Crystal record: K2Tl3InI6 (C2)

This crystal was derived from KTl2Br3 (Immm) by replacing 25% of the Tl by In in an ordered pattern, then replacing Br by I.

Method
The DFT code relaxed the cell in r2SCAN, with the DFT code's soft PAW datasets, plane waves to 500 eV, Gaussian smearing of 0.02 eV. A copy was also relaxed with the hybrid HSE06 and PBEsol.

Computing times, on virtual CPUs of a shared AMD EPYC server
Method | k-points | One run
r2SCAN | 4×4×4 | 2.1 min on 2 CPUs
PBEsol | 4×4×4 | 1.9 min on 1 CPU
r2SCAN+SOC | 4×4×4 | 81 s on 6 CPUs
DD-RSH-CAM+SOC | 2×2×2 | 6.1 min on 6 CPUs
HSE06 | 2×2×2 | 53 s on 2 CPUs
One run is the wall time to compute the 12-atom cell from scratch, at fixed geometry with those k-points, plus any analysis of its bands, orbitals and charges, which differs between methods. One run of DD-RSH-CAM+SOC leaves out the run for its permittivity. Semilocal runs correct the energies, forces and stresses of HSE06 for a coarse k-mesh, and a single run's time leaves them out.

Spin-orbit coupling is left out of the properties listed below, though the crystal holds I and Tl. The formation energy's elemental references include the I2 molecule. The HSE06 k-mesh is coarse, which can put its gap about 0.05 eV off.

Structure
The crystal is monoclinic (C2). Its primitive cell in fractional coordinates:
a, b, c = 8.634, 8.634, 8.656 Å; α, β, γ = 80.45°, 119.92°, 109.42°
K 0.9996 0 0.9993
K 0.5001 0.5 0.0003
I 0.2496 0.7489 0.0015
I 0.7519 0.2511 0.0015
I 0.5821 0.7491 0.6662
I 0.0841 0.2509 0.6662
I 0.9177 0.7494 0.3327
I 0.4149 0.2506 0.3327
In 0.166 0.5 0.3321
Tl 0.6668 0 0.3337
Tl 0.334 0 0.668
Tl 0.8331 0.5 0.6661

Stability
At 0 K, r2SCAN finds a vibration that is very soft or unstable, though HSE06 finds no imaginary vibration at the zone centre.

Properties
Property | r2SCAN | HSE06 | PBEsol
Band gap (eV) | 2.75 | 3.13 | 2.19
Formation energy (eV/atom) | −1.148 | −1.064 | −1.003
Volume per atom (Å³) | 43.95 | 44.97 | 41.36
Bulk modulus (GPa) | n/a | 13 | 16
Mean electronic permittivity | 4.44 | n/a | 5.22

In r2SCAN the gap is nearly direct; the valence edge is mainly I p and In s.